Relaxed structures: Ga2TeSe

Biaxial strain was applied to Ga2TeSe in the (11-20) plane. Positive strain is tensile. Indices refer to the conventional cell of the ordered crystal (R-3m). On the cubic axes of the simpler crystal in which Se and Te aren't told apart, (11-20) is of the type {110}. The atoms and the rest of the lattice relaxed, so that the only stress is the imposed one.

Ga2TeSe (R-3m), -2% biaxial strain in the (11-20) plane, relaxed in PBEsol (VASP):
{"group": "C2/m", "cell": {"a": 6.735, "b": 4.046, "c": 6.763, "beta": 109.39}, "sites": [["Ga", "4i", 0.246, 0, 0.7342], ["Se", "2d", 0, 0.5, 0.5], ["Te", "2a", 0, 0, 0]]}

Ga2TeSe (R-3m), -1% biaxial strain in the (11-20) plane, relaxed in PBEsol (VASP):
{"group": "C2/m", "cell": {"a": 6.804, "b": 4.005, "c": 6.832, "beta": 109.39}, "sites": [["Ga", "4i", 0.2454, 0, 0.7344], ["Se", "2d", 0, 0.5, 0.5], ["Te", "2a", 0, 0, 0]]}

Ga2TeSe (R-3m), +1% biaxial strain in the (11-20) plane, relaxed in PBEsol (VASP):
{"group": "C2/m", "cell": {"a": 6.941, "b": 3.937, "c": 6.97, "beta": 109.39}, "sites": [["Ga", "4i", 0.2441, 0, 0.7348], ["Se", "2d", 0, 0.5, 0.5], ["Te", "2a", 0, 0, 0]]}

Ga2TeSe (R-3m), +2% biaxial strain in the (11-20) plane, relaxed in PBEsol (VASP):
{"group": "C2/m", "cell": {"a": 7.01, "b": 3.906, "c": 7.039, "beta": 109.39}, "sites": [["Ga", "4i", 0.2433, 0, 0.7349], ["Se", "2d", 0, 0.5, 0.5], ["Te", "2a", 0, 0, 0]]}

Ga2TeSe (R-3m), +2% biaxial strain in the (11-20) plane, other dimensions held, relaxed in PBEsol (VASP):
{"group": "C2/m", "cell": {"a": 7.01, "b": 3.968, "c": 7.039, "beta": 109.39}, "sites": [["Ga", "4i", 0.244, 0, 0.7349], ["Se", "2d", 0, 0.5, 0.5], ["Te", "2a", 0, 0, 0]]}
